Crystal record: Ti4RuAg (P4/mmm)

The starting structure is a calculated one, made by putting other elements into a structure from the Materials Project or the Crystallography Open Database and relaxing it with the learned potential PET-OMat.

How was it computed?
The DFT code relaxed the cell in r2SCAN, with the DFT code's soft PAW datasets, plane waves to 500 eV, Gaussian smearing of 0.1 eV. A copy was also relaxed with the hybrid HSE06.

Computing times, on virtual CPUs of a shared AMD EPYC server
Method | k-points | One run
r2SCAN | 12×12×4 | 45 s on 1 CPU
r2SCAN+SOC | 12×12×4 | 1.8 min on 4 CPUs
HSE06 | 10×10×3 | 65 s on 4 CPUs
HSE03 | 10×10×3 | 52 s on 4 CPUs
One run is the wall time to compute the 6-atom cell from scratch, at fixed geometry with those k-points, plus any analysis of its bands, orbitals and charges, which differs between methods.

The plasma energy is the unscreened one, from the bands' slopes on the Fermi surface, which was sampled on a fine grid of its own, and not on the k-mesh. It is not the plasmon's energy, which is shifted by transitions between bands. Among metals that have been measured, Drude fits to optical data mostly come within 10% of such values for simple and noble metals. They are up to about 40% lower for transition metals and their compounds, and lower still for strongly correlated ones. The mean over directions is a root mean square, and can be far from the value in any one direction: here the values in the basal plane and along c differ by a factor of up to 1.6. The resistivity is only the part that phonons cause in a perfect, ordered crystal, by the Boltzmann equation with harmonic phonons and no thermal expansion. In tests, half of 74 compounds measured 1.1 to 2 times r2SCAN's value, or 1.2 to 2.1 times PBEsol's, in part from their defects. A quarter measured more, carbides often several times as much, and a few about a third less than was computed. The mean over directions is the inverse of the mean conductivity, and is near a polycrystal's value. HSE06 tends to make a metal's bands too wide and its moments too large, so a GGA is often nearer to measurement.

What does the calculation predict?
Property | Method and value
Formation energy (eV/atom) | r2SCAN gives −0.306, HSE06 gives −0.344
Volume per atom (Å³) | r2SCAN gives 16.20, HSE06 gives 16.18
Resistivity from phonons at 300 K (mean over directions), in μΩ cm | r2SCAN gives 17.9
Drude plasma energy (mean over directions), in eV | r2SCAN gives 3.43

It has no band gap in r2SCAN, and the states at the Fermi level are mainly Ti d. It has none in HSE06 or HSE03 either.

What is known of its stability?
At 0 K, r2SCAN finds no imaginary vibration in a supercell of 192 atoms.

Where are the atoms?
{"space_group": "P4/mmm (No. 123)", "abc_angstrom": [3.027, 3.027, 10.608], "angles": [90, 90, 90], "sites": [["Ti", "2g", 0, 0, 0.3163], ["Ti", "2h", 0.5, 0.5, 0.1451], ["Ru", "1a", 0, 0, 0], ["Ag", "1d", 0.5, 0.5, 0.5]]}